Magnetic moments of BiMnPbO5 (C2/m)

The starting structure is that of PbBiVO5 (C2/m), with V replaced by Mn.

VASP relaxed the atoms and the lattice in PBE+U, with PBE PAW potentials (O, Mn_pv, Pb_d, Bi), a 520 eV cutoff, Gaussian smearing of 0.05 eV, U = 3.9 eV on Mn d and 5×5×4 k-points along the computed cell's own vectors. r2SCAN was run once at that geometry, with no U, from the same starting spins. The spins are collinear and spin–orbit coupling is left out, so no moment has an orbital part. An atom's moment is the part within a sphere round it, so the atoms' moments needn't add up to the cell's. In a test, such moments on V to Ni lay typically 0.2 to 0.4 μB from measured ordered moments. In a test, a search of spin orders like the one below ended with antiparallel spins for three in four known antiferromagnets, and with parallel ones for seven in eight ferromagnets.

Computing times, on virtual CPUs of a shared Intel Xeon server
Method | k-points | Work | Runs | Total CPU time
PBE+U (VASP) | 5×5×4 | 1 cell of 16 atoms, relaxed | 4 | 74 min
r2SCAN (VASP) | 5×5×4 | 1 cell of 16 atoms, fixed geometry | 1 | 43 min
A total includes any relaxation, mostly from another method's geometry, and further runs for band edges, spin states, other properties or references, whose cells and meshes can differ.

A machine-learned potential finds that the relaxed structure, once disturbed, distorts and gains about 24 meV per atom or more. The PBE+U formation energy is against the pure elements, each relaxed by the same method but with no U on Mn. It includes the fitted corrections of Wang et al. (2021) that the Materials Project uses: −0.687 eV for each O and −1.668 eV for each Mn. In a test on known compounds, such values lay typically 0.05 eV per atom from measured enthalpies, and over 0.18 in one case of ten. It doesn't show whether the crystal is stable against other compounds.

The crystal is monoclinic, C2/m (No. 12), with a = 13.360 Å, b = 5.564 Å, c = 7.207 Å, β = 111.7°. These and the sites are of the conventional cell, and the computed one has 16 atoms.

Element | Site | Position | Spin moment in PBE+U (μB) | Spin moment in r2SCAN (μB)
O | 4g | 0, 0.2625, 0 | 0.00 | 0.01
O | 4i | 0.6986, 0, 0.2977 | −0.01 | 0.05
O | 8j | 0.3577, 0.2545, 0.2199 | −0.02 | 0.03
O | 4i | 0.0916, 0, 0.4051 | −0.04 | 0.02
Mn | 4i | 0.1657, 0, 0.6515 | 1.98 | 1.74
Pb | 4i | 0.1633, 0, 0.1132 | 0.01 | 0.02
Bi | 4i | 0.5115, 0, 0.2502 | 0.01 | 0.01

Property | Method and value
Net spin moment of the 16-atom cell | PBE+U gives 4.00 μB, r2SCAN gives 4.00 μB
Formation energy | PBE+U gives −1.532 eV/atom
Volume | PBE+U gives 15.56 Å³ per atom

In PBE+U the state given has parallel spins, and a gap at the computed k-points. Its spins started with sizes of 5 μB on Mn. The crystal was first relaxed from a start with parallel spins, and one other pattern of signs was then tried at that geometry. The first state is the one given. The other had antiparallel spins that cancel, and lay within 1 meV per atom of Mn of it, above or below. So small a difference leaves the true order open. The relaxation kept the symmetry of the atoms and their starting spins. Any distortions of under 0.02 Å were then averaged out.